Relaxed structures: Al3P2Sb

Films of Al3P2Sb were cut with (010) or (100) faces. Each has the bulk's composition, and bare surfaces. Indices refer to the conventional cell of the ordered crystal (Imm2). The in-plane lattice was held at the bulk's, and all atoms relaxed.

Al3P2Sb (Imm2), relaxed in HSE06:
{"group": "Imm2", "cell": {"a": 4.028, "b": 12.083, "c": 5.695}, "sites": [["Al", "2a", 0, 0, 0.9627], ["Al", "4d", 0, 0.3201, 0.018], ["P", "4d", 0, 0.1697, 0.7492], ["Sb", "2b", 0, 0.5, 0.7529]]}

The (010) surface of Al3P2Sb (Imm2), 12.1 Å film, relaxed in HSE06:
12
Lattice="4.0275 0 0 0 5.6947 0 0 0 23.381" pbc="T T F"
P 2.014 4.2 6.463
Al 0 5.284 6.971
Al 2.014 3.171 8.592
Sb 0 1.526 8.709
P 2.014 4.352 10.69
Al 0 5.67 10.876
Al 2.014 2.823 12.505
P 0 1.505 12.691
Sb 2.014 4.373 14.672
Al 0 0.323 14.789
Al 2.014 2.436 16.41
P 0 1.353 16.918

The (010) surface of Al3P2Sb (Imm2), 12.1 Å film, relaxed in PBEsol:
12
Lattice="4.0235 0 0 0 5.6842 0 0 0 23.381" pbc="T T F"
P 2.012 4.178 6.449
Al 0 5.261 6.994
Al 2.012 3.178 8.59
Sb 0 1.528 8.722
P 2.012 4.352 10.685
Al 0 5.661 10.887
Al 2.012 2.819 12.494
P 0 1.51 12.696
Sb 2.012 4.37 14.659
Al 0 0.336 14.791
Al 2.012 2.418 16.387
P 0 1.335 16.932

The (010) surface of Al3P2Sb (Imm2), 12.1 Å film, relaxed in r2SCAN:
12
Lattice="4.0312 0 0 0 5.6998 0 0 0 23.381" pbc="T T F"
P 2.016 4.204 6.463
Al 0 5.288 6.958
Al 2.016 3.173 8.592
Sb 0 1.525 8.699
P 2.016 4.357 10.691
Al 0 5.677 10.872
Al 2.016 2.827 12.509
P 0 1.507 12.69
Sb 2.016 4.375 14.682
Al 0 0.323 14.789
Al 2.016 2.438 16.423
P 0 1.354 16.918

The (100) surface of Al3P2Sb (Imm2), 12.1 Å film, relaxed in HSE06:
36
Lattice="12.0835 0 0 0 5.6947 0 0 0 23.0587" pbc="T T F"
Sb 0 4.301 6.028
P 3.997 4.332 6.443
P 8.086 4.332 6.443
Al 6.042 3.352 6.948
Al 2.131 3.094 7.023
Al 9.952 3.094 7.023
Al 0 0.057 8.294
Sb 6.042 1.296 8.495
Al 3.867 5.505 8.485
Al 8.217 5.505 8.485
P 2.021 1.319 8.565
P 10.062 1.319 8.565
Al 6.042 2.983 10.547
Sb 0 4.202 10.451
P 3.983 4.189 10.506
P 8.101 4.189 10.506
Al 2.153 2.652 10.566
Al 9.93 2.652 10.566
Al 0 0.135 12.512
Al 3.889 5.499 12.493
Al 8.195 5.499 12.493
P 2.059 1.341 12.552
P 10.025 1.341 12.552
Sb 6.042 1.354 12.608
P 4.02 4.167 14.493
P 8.063 4.167 14.493
Al 2.175 2.657 14.574
Al 9.908 2.657 14.574
Sb 0 4.143 14.564
Al 6.042 2.904 14.764
Al 3.91 0.247 16.036
Al 8.173 0.247 16.036
Al 0 0.505 16.111
P 2.044 1.484 16.616
P 10.039 1.484 16.616
Sb 6.042 1.454 17.031

The (100) surface of Al3P2Sb (Imm2), 12.1 Å film, relaxed in PBEsol:
36
Lattice="12.0656 0 0 0 5.6842 0 0 0 23.0587" pbc="T T F"
Sb 0 4.304 6.026
P 3.987 4.334 6.432
P 8.079 4.334 6.432
Al 6.033 3.365 6.981
Al 2.123 3.105 7.056
Al 9.943 3.105 7.056
Al 0 0.049 8.298
Sb 6.033 1.279 8.492
Al 3.851 5.485 8.484
Al 8.215 5.485 8.484
P 2.013 1.312 8.578
P 10.052 1.312 8.578
Al 6.033 2.976 10.538
Sb 0 4.191 10.456
P 3.974 4.175 10.5
P 8.091 4.175 10.5
Al 2.151 2.638 10.574
Al 9.915 2.638 10.574
Al 0 0.134 12.521
Al 3.882 5.481 12.484
Al 8.184 5.481 12.484
P 2.059 1.333 12.559
Sb 6.033 1.348 12.602
P 10.007 1.333 12.559
P 4.019 4.154 14.48
P 8.046 4.154 14.48
Al 2.182 2.643 14.575
Al 9.884 2.643 14.575
Sb 0 4.121 14.566
Al 6.033 2.892 14.761
Al 3.91 0.263 16.002
Al 8.156 0.263 16.002
Al 0 0.523 16.078
P 2.046 1.492 16.627
P 10.02 1.492 16.627
Sb 6.033 1.462 17.032

The (100) surface of Al3P2Sb (Imm2), 12.1 Å film, relaxed in r2SCAN:
36
Lattice="12.0964 0 0 0 5.6998 0 0 0 23.0587" pbc="T T F"
Sb 0 4.306 6.026
P 4.003 4.334 6.443
P 8.094 4.334 6.443
Al 6.048 3.353 6.934
Al 2.135 3.092 7.008
Al 9.962 3.092 7.008
Al 0 0.058 8.298
Sb 6.048 1.299 8.486
Al 3.87 5.511 8.483
Al 8.226 5.511 8.483
P 2.024 1.323 8.559
P 10.073 1.323 8.559
Al 6.048 2.988 10.542
Sb 0 4.205 10.456
P 3.987 4.193 10.507
P 8.11 4.193 10.507
Al 2.156 2.655 10.564
Al 9.94 2.655 10.564
Al 0 0.138 12.517
Al 3.892 5.505 12.495
Al 8.204 5.505 12.495
P 2.061 1.343 12.552
P 10.035 1.343 12.552
Sb 6.048 1.356 12.603
P 4.024 4.173 14.5
P 8.072 4.173 14.5
Al 2.178 2.661 14.575
Al 9.919 2.661 14.575
Sb 0 4.149 14.573
Al 6.048 2.908 14.761
Al 3.913 0.242 16.051
Al 8.183 0.242 16.051
Al 0 0.503 16.125
P 2.045 1.484 16.616
P 10.051 1.484 16.616
Sb 6.048 1.456 17.032
